Relaxed structures: CsInBr2

Biaxial strain was applied to CsInBr2 in the (0001) plane. Positive strain is tensile. Indices refer to the conventional cell of the ordered crystal (R-3m). The atoms and the rest of the lattice relaxed, so that the only stress is the imposed one.

CsInBr2 (R-3m), relaxed in BLYP (Quantum ESPRESSO):
{"group": "R-3m", "cell": {"a": 5.121, "c": 25.0}, "sites": [["Br", "6c", 0, 0, 0.2428], ["Cs", "3a", 0, 0, 0], ["In", "3b", 0, 0, 0.5]]}

CsInBr2 (R-3m), relaxed in mBEEF (VASP):
{"group": "R-3m", "cell": {"a": 5.025, "c": 24.281}, "sites": [["Br", "6c", 0, 0, 0.2425], ["Cs", "3a", 0, 0, 0], ["In", "3b", 0, 0, 0.5]]}

CsInBr2 (R-3m), relaxed in LAK (VASP):
{"group": "R-3m", "cell": {"a": 5.008, "c": 24.12}, "sites": [["Br", "6c", 0, 0, 0.2437], ["Cs", "3a", 0, 0, 0], ["In", "3b", 0, 0, 0.5]]}

CsInBr2 (R-3m), relaxed in HSE06 (our DFT code):
{"group": "R-3m", "cell": {"a": 4.978, "c": 24.264}, "sites": [["Br", "6c", 0, 0, 0.2422], ["Cs", "3a", 0, 0, 0], ["In", "3b", 0, 0, 0.5]]}

CsInBr2 (R-3m), relaxed in B1WC (VASP):
{"group": "R-3m", "cell": {"a": 4.859, "c": 23.703}, "sites": [["Br", "6c", 0, 0, 0.2411], ["Cs", "3a", 0, 0, 0], ["In", "3b", 0, 0, 0.5]]}

CsInBr2 (R-3m), relaxed in rev-vdW-DF2 (CP2K):
{"group": "R-3m", "cell": {"a": 4.956, "c": 23.863}, "sites": [["Br", "6c", 0, 0, 0.2417], ["Cs", "3a", 0, 0, 0], ["In", "3b", 0, 0, 0.5]]}

CsInBr2 (R-3m), +0.75% biaxial strain in the (0001) plane, relaxed in r2SCAN (our DFT code):
{"group": "R-3m", "cell": {"a": 4.992, "c": 23.642}, "sites": [["Br", "6c", 0, 0, 0.2411], ["Cs", "3a", 0, 0, 0], ["In", "3b", 0, 0, 0.5]]}

CsInBr2 (R-3m), +0.75% biaxial strain in the (0001) plane, relaxed in PBEsol (our DFT code):
{"group": "R-3m", "cell": {"a": 4.891, "c": 23.325}, "sites": [["Br", "6c", 0, 0, 0.2409], ["Cs", "3a", 0, 0, 0], ["In", "3b", 0, 0, 0.5]]}

CsInBr2 (R-3m), +0.75% biaxial strain in the (0001) plane, relaxed in BLYP (Quantum ESPRESSO):
{"group": "R-3m", "cell": {"a": 5.16, "c": 24.799}, "sites": [["Br", "6c", 0, 0, 0.2427], ["Cs", "3a", 0, 0, 0], ["In", "3b", 0, 0, 0.5]]}

CsInBr2 (R-3m), +0.75% biaxial strain in the (0001) plane, relaxed in mBEEF (VASP):
{"group": "R-3m", "cell": {"a": 5.063, "c": 24.054}, "sites": [["Br", "6c", 0, 0, 0.2424], ["Cs", "3a", 0, 0, 0], ["In", "3b", 0, 0, 0.5]]}

CsInBr2 (R-3m), +0.75% biaxial strain in the (0001) plane, relaxed in LAK (VASP):
{"group": "R-3m", "cell": {"a": 5.045, "c": 23.873}, "sites": [["Br", "6c", 0, 0, 0.2436], ["Cs", "3a", 0, 0, 0], ["In", "3b", 0, 0, 0.5]]}

CsInBr2 (R-3m), +0.75% biaxial strain in the (0001) plane, relaxed in HSE06 (our DFT code):
{"group": "R-3m", "cell": {"a": 5.015, "c": 24.032}, "sites": [["Br", "6c", 0, 0, 0.2421], ["Cs", "3a", 0, 0, 0], ["In", "3b", 0, 0, 0.5]]}

CsInBr2 (R-3m), +0.75% biaxial strain in the (0001) plane, relaxed in B1WC (VASP):
{"group": "R-3m", "cell": {"a": 4.895, "c": 23.448}, "sites": [["Br", "6c", 0, 0, 0.2409], ["Cs", "3a", 0, 0, 0], ["In", "3b", 0, 0, 0.5]]}

CsInBr2 (R-3m), +0.75% biaxial strain in the (0001) plane, relaxed in rev-vdW-DF2 (CP2K):
{"group": "R-3m", "cell": {"a": 4.993, "c": 23.59}, "sites": [["Br", "6c", 0, 0, 0.2416], ["Cs", "3a", 0, 0, 0], ["In", "3b", 0, 0, 0.5]]}

CsInBr2 (R-3m), +1.5% biaxial strain in the (0001) plane, relaxed in r2SCAN (our DFT code):
{"group": "R-3m", "cell": {"a": 5.029, "c": 23.35}, "sites": [["Br", "6c", 0, 0, 0.2409], ["Cs", "3a", 0, 0, 0], ["In", "3b", 0, 0, 0.5]]}

CsInBr2 (R-3m), +1.5% biaxial strain in the (0001) plane, relaxed in PBEsol (our DFT code):
{"group": "R-3m", "cell": {"a": 4.928, "c": 23.052}, "sites": [["Br", "6c", 0, 0, 0.2407], ["Cs", "3a", 0, 0, 0], ["In", "3b", 0, 0, 0.5]]}

CsInBr2 (R-3m), +1.5% biaxial strain in the (0001) plane, relaxed in BLYP (Quantum ESPRESSO):
{"group": "R-3m", "cell": {"a": 5.198, "c": 24.6}, "sites": [["Br", "6c", 0, 0, 0.2426], ["Cs", "3a", 0, 0, 0], ["In", "3b", 0, 0, 0.5]]}

CsInBr2 (R-3m), +1.5% biaxial strain in the (0001) plane, relaxed in mBEEF (VASP):
{"group": "R-3m", "cell": {"a": 5.101, "c": 23.833}, "sites": [["Br", "6c", 0, 0, 0.2422], ["Cs", "3a", 0, 0, 0], ["In", "3b", 0, 0, 0.5]]}

CsInBr2 (R-3m), +1.5% biaxial strain in the (0001) plane, relaxed in LAK (VASP):
{"group": "R-3m", "cell": {"a": 5.083, "c": 23.616}, "sites": [["Br", "6c", 0, 0, 0.2434], ["Cs", "3a", 0, 0, 0], ["In", "3b", 0, 0, 0.5]]}

CsInBr2 (R-3m), +1.5% biaxial strain in the (0001) plane, relaxed in HSE06 (our DFT code):
{"group": "R-3m", "cell": {"a": 5.052, "c": 23.792}, "sites": [["Br", "6c", 0, 0, 0.2419], ["Cs", "3a", 0, 0, 0], ["In", "3b", 0, 0, 0.5]]}

CsInBr2 (R-3m), +1.5% biaxial strain in the (0001) plane, relaxed in B1WC (VASP):
{"group": "R-3m", "cell": {"a": 4.932, "c": 23.187}, "sites": [["Br", "6c", 0, 0, 0.2406], ["Cs", "3a", 0, 0, 0], ["In", "3b", 0, 0, 0.5]]}

CsInBr2 (R-3m), +1.5% biaxial strain in the (0001) plane, relaxed in rev-vdW-DF2 (CP2K):
{"group": "R-3m", "cell": {"a": 5.03, "c": 23.304}, "sites": [["Br", "6c", 0, 0, 0.2413], ["Cs", "3a", 0, 0, 0], ["In", "3b", 0, 0, 0.5]]}

CsInBr2 (R-3m), +2.25% biaxial strain in the (0001) plane, relaxed in r2SCAN (our DFT code):
{"group": "R-3m", "cell": {"a": 5.066, "c": 23.048}, "sites": [["Br", "6c", 0, 0, 0.2406], ["Cs", "3a", 0, 0, 0], ["In", "3b", 0, 0, 0.5]]}

CsInBr2 (R-3m), +2.25% biaxial strain in the (0001) plane, relaxed in PBEsol (our DFT code):
{"group": "R-3m", "cell": {"a": 4.964, "c": 22.769}, "sites": [["Br", "6c", 0, 0, 0.2404], ["Cs", "3a", 0, 0, 0], ["In", "3b", 0, 0, 0.5]]}

CsInBr2 (R-3m), +2.25% biaxial strain in the (0001) plane, relaxed in BLYP (Quantum ESPRESSO):
{"group": "R-3m", "cell": {"a": 5.237, "c": 24.399}, "sites": [["Br", "6c", 0, 0, 0.2425], ["Cs", "3a", 0, 0, 0], ["In", "3b", 0, 0, 0.5]]}

CsInBr2 (R-3m), +2.25% biaxial strain in the (0001) plane, relaxed in mBEEF (VASP):
{"group": "R-3m", "cell": {"a": 5.139, "c": 23.621}, "sites": [["Br", "6c", 0, 0, 0.2421], ["Cs", "3a", 0, 0, 0], ["In", "3b", 0, 0, 0.5]]}

CsInBr2 (R-3m), +2.25% biaxial strain in the (0001) plane, relaxed in LAK (VASP):
{"group": "R-3m", "cell": {"a": 5.12, "c": 23.323}, "sites": [["Br", "6c", 0, 0, 0.2432], ["Cs", "3a", 0, 0, 0], ["In", "3b", 0, 0, 0.5]]}

CsInBr2 (R-3m), +2.25% biaxial strain in the (0001) plane, relaxed in HSE06 (our DFT code):
{"group": "R-3m", "cell": {"a": 5.089, "c": 23.548}, "sites": [["Br", "6c", 0, 0, 0.2418], ["Cs", "3a", 0, 0, 0], ["In", "3b", 0, 0, 0.5]]}

CsInBr2 (R-3m), +2.25% biaxial strain in the (0001) plane, relaxed in B1WC (VASP):
{"group": "R-3m", "cell": {"a": 4.968, "c": 22.9}, "sites": [["Br", "6c", 0, 0, 0.2404], ["Cs", "3a", 0, 0, 0], ["In", "3b", 0, 0, 0.5]]}

CsInBr2 (R-3m), +2.25% biaxial strain in the (0001) plane, relaxed in rev-vdW-DF2 (CP2K):
{"group": "R-3m", "cell": {"a": 5.067, "c": 23.008}, "sites": [["Br", "6c", 0, 0, 0.2411], ["Cs", "3a", 0, 0, 0], ["In", "3b", 0, 0, 0.5]]}

CsInBr2 (R-3m), +2.25% biaxial strain in the (0001) plane, other dimensions held, relaxed in r2SCAN (our DFT code):
{"group": "R-3m", "cell": {"a": 5.066, "c": 23.926}, "sites": [["Br", "6c", 0, 0, 0.2412], ["Cs", "3a", 0, 0, 0], ["In", "3b", 0, 0, 0.5]]}

CsInBr2 (R-3m), +2.25% biaxial strain in the (0001) plane, other dimensions held, relaxed in PBEsol (our DFT code):
{"group": "R-3m", "cell": {"a": 4.964, "c": 23.591}, "sites": [["Br", "6c", 0, 0, 0.2409], ["Cs", "3a", 0, 0, 0], ["In", "3b", 0, 0, 0.5]]}

CsInBr2 (R-3m), +2.25% biaxial strain in the (0001) plane, other dimensions held, relaxed in BLYP (Quantum ESPRESSO):
{"group": "R-3m", "cell": {"a": 5.237, "c": 24.996}, "sites": [["Br", "6c", 0, 0, 0.2428], ["Cs", "3a", 0, 0, 0], ["In", "3b", 0, 0, 0.5]]}

CsInBr2 (R-3m), +2.25% biaxial strain in the (0001) plane, other dimensions held, relaxed in mBEEF (VASP):
{"group": "R-3m", "cell": {"a": 5.139, "c": 24.282}, "sites": [["Br", "6c", 0, 0, 0.2426], ["Cs", "3a", 0, 0, 0], ["In", "3b", 0, 0, 0.5]]}

CsInBr2 (R-3m), +2.25% biaxial strain in the (0001) plane, other dimensions held, relaxed in LAK (VASP):
{"group": "R-3m", "cell": {"a": 5.12, "c": 24.124}, "sites": [["Br", "6c", 0, 0, 0.2437], ["Cs", "3a", 0, 0, 0], ["In", "3b", 0, 0, 0.5]]}

CsInBr2 (R-3m), +2.25% biaxial strain in the (0001) plane, other dimensions held, relaxed in HSE06 (our DFT code):
{"group": "R-3m", "cell": {"a": 5.089, "c": 24.266}, "sites": [["Br", "6c", 0, 0, 0.2422], ["Cs", "3a", 0, 0, 0], ["In", "3b", 0, 0, 0.5]]}

CsInBr2 (R-3m), +2.25% biaxial strain in the (0001) plane, other dimensions held, relaxed in B1WC (VASP):
{"group": "R-3m", "cell": {"a": 4.968, "c": 23.7}, "sites": [["Br", "6c", 0, 0, 0.2409], ["Cs", "3a", 0, 0, 0], ["In", "3b", 0, 0, 0.5]]}

CsInBr2 (R-3m), +2.25% biaxial strain in the (0001) plane, other dimensions held, relaxed in rev-vdW-DF2 (CP2K):
{"group": "R-3m", "cell": {"a": 5.067, "c": 23.865}, "sites": [["Br", "6c", 0, 0, 0.2417], ["Cs", "3a", 0, 0, 0], ["In", "3b", 0, 0, 0.5]]}
